Relaxed structures: NiTiO3

In NiTiO3, one Ni atom in 8 was replaced by Cd or Pb. All runs used one cell of 40 atoms, in which the atoms and the lattice relaxed.

NiTiO3 (R-3), spin-polarized, not the ground state, relaxed in HSE12s:
{"group": "R-3", "cell": {"a": 5.008, "c": 13.752}, "sites": [["Ni", "6c", 0, 0, 0.149], ["O", "18f", 0.0181, 0.6481, 0.9207], ["Ti", "6c", 0, 0, 0.3551]]}

Cd substituting for Ni in NiTiO3 (R-3), 1 in 8, spin-polarized, not the ground state, relaxed in HSE06:
{"group": "R3", "cell": {"a": 10.11, "c": 13.901}, "sites": [["Cd", "3a", 0, 0, 0.1377], ["Ni", "3a", 0, 0, 0.8502], ["Ni", "9b", 0.1671, 0.3347, 0.4826], ["Ni", "9b", 0.1684, 0.8311, 0.1839], ["O", "9b", 0.0064, 0.3204, 0.0814], ["O", "9b", 0.0072, 0.8523, 0.745], ["O", "9b", 0.0094, 0.8083, 0.0778], ["O", "9b", 0.0176, 0.6758, 0.5846], ["O", "9b", 0.0193, 0.1758, 0.5872], ["O", "9b", 0.1587, 0.4839, 0.5889], ["O", "9b", 0.1605, 0.005, 0.2598], ["O", "9b", 0.1737, 0.1572, 0.4143], ["Ti", "3a", 0, 0, 0.3576], ["Ti", "3a", 0, 0, 0.6447], ["Ti", "9b", 0.0048, 0.5008, 0.3539], ["Ti", "9b", 0.1649, 0.8306, 0.9771]]}

Cd substituting for Ni in NiTiO3 (R-3), 1 in 8, spin-polarized, not the ground state, relaxed in PBEsol:
{"group": "R3", "cell": {"a": 10.074, "c": 13.684}, "sites": [["Cd", "3a", 0, 0, 0.1374], ["Ni", "3a", 0, 0, 0.8482], ["Ni", "9b", 0.1666, 0.3349, 0.4846], ["Ni", "9b", 0.1682, 0.8307, 0.1821], ["O", "9b", 0.0037, 0.8499, 0.7467], ["O", "9b", 0.0075, 0.3231, 0.0833], ["O", "9b", 0.0103, 0.8084, 0.0792], ["O", "9b", 0.0159, 0.6773, 0.5828], ["O", "9b", 0.0167, 0.1765, 0.5852], ["O", "9b", 0.1595, 0.0008, 0.2595], ["O", "9b", 0.1616, 0.4863, 0.5874], ["O", "9b", 0.1727, 0.6802, 0.0829], ["Ti", "3a", 0, 0, 0.3581], ["Ti", "3a", 0, 0, 0.6444], ["Ti", "9b", 0.0056, 0.5006, 0.3537], ["Ti", "9b", 0.1648, 0.8301, 0.9765]]}

Cd substituting for Ni in NiTiO3 (R-3), 1 in 8, spin-polarized, not the ground state, relaxed in r2SCAN:
{"group": "R3", "cell": {"a": 10.117, "c": 13.845}, "sites": [["Cd", "3a", 0, 0, 0.1379], ["Ni", "3a", 0, 0, 0.8494], ["Ni", "9b", 0.1669, 0.3348, 0.4834], ["Ni", "9b", 0.1684, 0.831, 0.1832], ["O", "9b", 0.0054, 0.8512, 0.7459], ["O", "9b", 0.0069, 0.3217, 0.0825], ["O", "9b", 0.0099, 0.8086, 0.0785], ["O", "9b", 0.0166, 0.6764, 0.5836], ["O", "9b", 0.0182, 0.1762, 0.5862], ["O", "9b", 0.1602, 0.003, 0.2593], ["O", "9b", 0.1602, 0.4851, 0.5881], ["O", "9b", 0.1738, 0.1587, 0.4153], ["Ti", "3a", 0, 0, 0.3583], ["Ti", "3a", 0, 0, 0.6439], ["Ti", "9b", 0.0052, 0.5009, 0.3545], ["Ti", "9b", 0.1647, 0.8305, 0.9763]]}

Cd substituting for Ni in NiTiO3 (R-3), 1 in 8, spin-polarized, not the ground state, relaxed in HSE12s:
{"group": "R3", "cell": {"a": 10.078, "c": 13.864}, "sites": [["Cd", "3a", 0, 0, 0.1373], ["Ni", "3a", 0, 0, 0.851], ["Ni", "9b", 0.1671, 0.3346, 0.4816], ["Ni", "9b", 0.1684, 0.8312, 0.1849], ["O", "9b", 0.0067, 0.32, 0.0809], ["O", "9b", 0.0078, 0.8528, 0.7446], ["O", "9b", 0.0093, 0.8083, 0.0777], ["O", "9b", 0.0183, 0.6757, 0.5852], ["O", "9b", 0.0199, 0.1758, 0.5874], ["O", "9b", 0.1583, 0.4833, 0.5893], ["O", "9b", 0.1602, 0.0055, 0.2598], ["O", "9b", 0.1738, 0.1565, 0.4138], ["Ti", "3a", 0, 0, 0.3565], ["Ti", "3a", 0, 0, 0.6456], ["Ti", "9b", 0.0044, 0.5009, 0.353], ["Ti", "9b", 0.1652, 0.8308, 0.9782]]}

Pb substituting for Ni in NiTiO3 (R-3), 1 in 8, spin-polarized, not the ground state, relaxed in HSE06:
{"group": "R3", "cell": {"a": 10.174, "c": 14.005}, "sites": [["Ni", "3a", 0, 0, 0.85], ["Ni", "9b", 0.1668, 0.3359, 0.4821], ["Ni", "9b", 0.1694, 0.8283, 0.1839], ["O", "9b", 0.0045, 0.3155, 0.0827], ["O", "9b", 0.0053, 0.8536, 0.7437], ["O", "9b", 0.0088, 0.7915, 0.0765], ["O", "9b", 0.0186, 0.6764, 0.5822], ["O", "9b", 0.0199, 0.1757, 0.587], ["O", "9b", 0.1597, 0.4862, 0.5908], ["O", "9b", 0.162, 0.0038, 0.2636], ["O", "9b", 0.1706, 0.1562, 0.4161], ["Pb", "3a", 0, 0, 0.1318], ["Ti", "3a", 0, 0, 0.3602], ["Ti", "3a", 0, 0, 0.6448], ["Ti", "9b", 0.0089, 0.5028, 0.3523], ["Ti", "9b", 0.1631, 0.8288, 0.9769]]}

Pb substituting for Ni in NiTiO3 (R-3), 1 in 8, spin-polarized, not the ground state, relaxed in PBEsol:
{"group": "R3", "cell": {"a": 10.138, "c": 13.773}, "sites": [["Ni", "3a", 0, 0, 0.848], ["Ni", "9b", 0.1656, 0.3365, 0.4841], ["Ni", "9b", 0.1684, 0.8276, 0.1822], ["O", "9b", 0, 0.1604, 0.2629], ["O", "9b", 0.0015, 0.8511, 0.7455], ["O", "9b", 0.0062, 0.3182, 0.0842], ["O", "9b", 0.0095, 0.7908, 0.0785], ["O", "9b", 0.0168, 0.1763, 0.585], ["O", "9b", 0.0179, 0.6787, 0.5807], ["O", "9b", 0.1624, 0.4887, 0.5896], ["O", "9b", 0.1706, 0.1599, 0.418], ["Pb", "3a", 0, 0, 0.1304], ["Ti", "3a", 0, 0, 0.3604], ["Ti", "3a", 0, 0, 0.6441], ["Ti", "9b", 0.0102, 0.5029, 0.3521], ["Ti", "9b", 0.1633, 0.8284, 0.9763]]}

Pb substituting for Ni in NiTiO3 (R-3), 1 in 8, spin-polarized, not the ground state, relaxed in r2SCAN:
{"group": "R3", "cell": {"a": 10.183, "c": 13.937}, "sites": [["Ni", "3a", 0, 0, 0.8493], ["Ni", "9b", 0.1663, 0.336, 0.4829], ["Ni", "9b", 0.1692, 0.8282, 0.1832], ["O", "9b", 0.0034, 0.8524, 0.7448], ["O", "9b", 0.0051, 0.317, 0.0836], ["O", "9b", 0.0093, 0.7915, 0.0776], ["O", "9b", 0.0179, 0.6773, 0.5815], ["O", "9b", 0.0186, 0.1761, 0.586], ["O", "9b", 0.1611, 0.4873, 0.5901], ["O", "9b", 0.1615, 0.0019, 0.2628], ["O", "9b", 0.1704, 0.1577, 0.417], ["Pb", "3a", 0, 0, 0.1309], ["Ti", "3a", 0, 0, 0.3605], ["Ti", "3a", 0, 0, 0.6438], ["Ti", "9b", 0.0097, 0.5032, 0.3529], ["Ti", "9b", 0.1631, 0.8287, 0.9761]]}

Pb substituting for Ni in NiTiO3 (R-3), 1 in 8, spin-polarized, not the ground state, relaxed in HSE12s:
{"group": "R3", "cell": {"a": 10.142, "c": 13.963}, "sites": [["Ni", "3a", 0, 0, 0.851], ["Ni", "9b", 0.167, 0.3357, 0.4809], ["Ni", "9b", 0.1694, 0.8284, 0.1849], ["O", "9b", 0.0049, 0.3154, 0.0821], ["O", "9b", 0.0059, 0.8541, 0.7434], ["O", "9b", 0.0086, 0.7912, 0.0767], ["O", "9b", 0.0194, 0.6764, 0.5829], ["O", "9b", 0.0205, 0.1757, 0.5873], ["O", "9b", 0.1593, 0.4857, 0.5914], ["O", "9b", 0.1616, 0.0042, 0.2634], ["O", "9b", 0.1708, 0.1554, 0.4154], ["Pb", "3a", 0, 0, 0.131], ["Ti", "3a", 0, 0, 0.3589], ["Ti", "3a", 0, 0, 0.6458], ["Ti", "9b", 0.0083, 0.5029, 0.3514], ["Ti", "9b", 0.1636, 0.8289, 0.9781]]}
